Crystal record: TiNbPtSi3 (Amm2)

TiNbPtSi3 was built from TiMoNiSi3 (Amm2; itself made from TiSi2 by substitution) by replacing Ni by Pt, then replacing Mo by Nb.

Quantum ESPRESSO relaxed the cell in PBEsol, with GBRV 1.5 ultrasoft PBEsol pseudopotentials, cutoffs of 50 Ry for the orbitals and 400 Ry for the density, and Gaussian smearing of 0.1 eV. A copy was also relaxed with the machine-learned potential PET-OMat-S and r2SCAN (VASP).

Computing times, on virtual CPUs of a shared Intel Xeon server
Method | k-points | One run
PBEsol (Quantum ESPRESSO) | 9×10×9 | 2 min on 8 CPUs
r2SCAN (VASP) | 9×10×9 | not given
RPA@r2SCAN (VASP) | n/a | not given
PET-OMat-S | n/a | under 1 s on 1 CPU
One run is the wall time to compute the 6-atom cell from scratch, at fixed geometry with those k-points, plus any analysis of its bands, orbitals and charges, which differs between methods. The RPA's time for a cell covers about twenty starts of its program, on the primitive cell and several k-meshes, which count as one run.

The cell's proportions changed by 38% as it relaxed. A machine-learned potential finds that this structure, once disturbed, distorts and gains at least 16 meV per atom. The density of states is a broadened average over interpolated bands, and can be 20% or more from the value at the Fermi level itself.

Property | Method and value
Formation energy (eV/atom) | PBEsol gives −0.561, PET-OMat-S gives −0.520, r2SCAN gives −0.517
Volume per atom (Å³) | PBEsol gives 15.37, PET-OMat-S gives 15.84, r2SCAN gives 15.72
Bulk modulus (GPa) | PET-OMat-S gives 140
Density of states at E_F (states/eV per atom) | PBEsol gives 0.48, r2SCAN gives 0.41

It has no band gap in PBEsol.

At 0 K, PET-OMat-S finds it unstable, with imaginary vibration in a supercell of 48 atoms (down to 61i cm⁻¹). The RPA's numerical error is about 5 meV per atom in a crystal with a clear gap and 15 in one without, or at times three times that, so it doesn't resolve smaller differences. In RPA@r2SCAN (VASP), at the PBEsol geometry and so with some strain energy, this crystal's formation energy from the elements is −0.436 eV/atom.

The crystal is orthorhombic (Amm2). Its primitive cell in extended XYZ format, in Å:
6
Lattice="0 -3.4363 0 0 0 3.501 -7.6659 1.7181 0" pbc="T T T"
Si -0.899 -1.718 0
Si -3.801 -1.718 1.751
Si -3.792 0 0
Ti -5.805 -1.718 0
Pt -6.91 0 1.751
Nb -1.79 0 1.751